Relaxed structures: MgZrRhCu

In MgZrRhCu, one Zr atom in 8 was replaced by Sc or Hf. All runs used one cell of 32 atoms, in which the atoms and the lattice relaxed.

MgZrRhCu (F-43m), relaxed in PBEsol (VASP):
{"group": "F-43m", "cell": {"a": 6.348}, "sites": [["Cu", "4c", 0.25, 0.25, 0.25], ["Mg", "4a", 0, 0, 0], ["Rh", "4d", 0.25, 0.25, 0.75], ["Zr", "4b", 0, 0, 0.5]]}

Sc substituting for Zr in MgZrRhCu (F-43m), 1 in 8, relaxed in r2SCAN (VASP):
{"group": "F-43m", "cell": {"a": 12.757}, "sites": [["Cu", "16e", 0.1248, 0.1248, 0.8752], ["Cu", "16e", 0.1255, 0.1255, 0.3745], ["Mg", "4a", 0, 0, 0], ["Mg", "4b", 0, 0, 0.5], ["Mg", "24g", 0.0009, 0.25, 0.75], ["Rh", "16e", 0.1237, 0.1237, 0.6237], ["Rh", "16e", 0.1251, 0.1251, 0.1251], ["Sc", "4d", 0.25, 0.25, 0.75], ["Zr", "4c", 0.25, 0.25, 0.25], ["Zr", "24f", 0, 0, 0.2499]]}

Sc substituting for Zr in MgZrRhCu (F-43m), 1 in 8, relaxed in PBEsol (VASP):
{"group": "F-43m", "cell": {"a": 12.687}, "sites": [["Cu", "16e", 0.1249, 0.1249, 0.8751], ["Cu", "16e", 0.1255, 0.1255, 0.3745], ["Mg", "4a", 0, 0, 0], ["Mg", "4b", 0, 0, 0.5], ["Mg", "24g", 0.0009, 0.25, 0.75], ["Rh", "16e", 0.1238, 0.1238, 0.6238], ["Rh", "16e", 0.1251, 0.1251, 0.1251], ["Sc", "4d", 0.25, 0.25, 0.75], ["Zr", "4c", 0.25, 0.25, 0.25], ["Zr", "24f", 0, 0, 0.2499]]}

Hf substituting for Zr in MgZrRhCu (F-43m), 1 in 8, relaxed in r2SCAN (VASP):
{"group": "F-43m", "cell": {"a": 12.754}, "sites": [["Cu", "16e", 0.125, 0.125, 0.375], ["Cu", "16e", 0.1263, 0.1263, 0.8737], ["Hf", "4d", 0.25, 0.25, 0.75], ["Mg", "4a", 0, 0, 0], ["Mg", "4b", 0, 0, 0.5], ["Mg", "24g", 0.0001, 0.25, 0.75], ["Rh", "16e", 0.125, 0.125, 0.125], ["Rh", "16e", 0.1261, 0.1261, 0.6261], ["Zr", "4c", 0.25, 0.25, 0.25], ["Zr", "24f", 0, 0, 0.25]]}

Hf substituting for Zr in MgZrRhCu (F-43m), 1 in 8, relaxed in PBEsol (VASP):
{"group": "F-43m", "cell": {"a": 12.686}, "sites": [["Cu", "16e", 0.125, 0.125, 0.375], ["Cu", "16e", 0.1261, 0.1261, 0.8739], ["Hf", "4d", 0.25, 0.25, 0.75], ["Mg", "4a", 0, 0, 0], ["Mg", "4b", 0, 0, 0.5], ["Mg", "24g", 0, 0.25, 0.25], ["Rh", "16e", 0.125, 0.125, 0.125], ["Rh", "16e", 0.126, 0.126, 0.626], ["Zr", "4c", 0.25, 0.25, 0.25], ["Zr", "24f", 0, 0, 0.25]]}
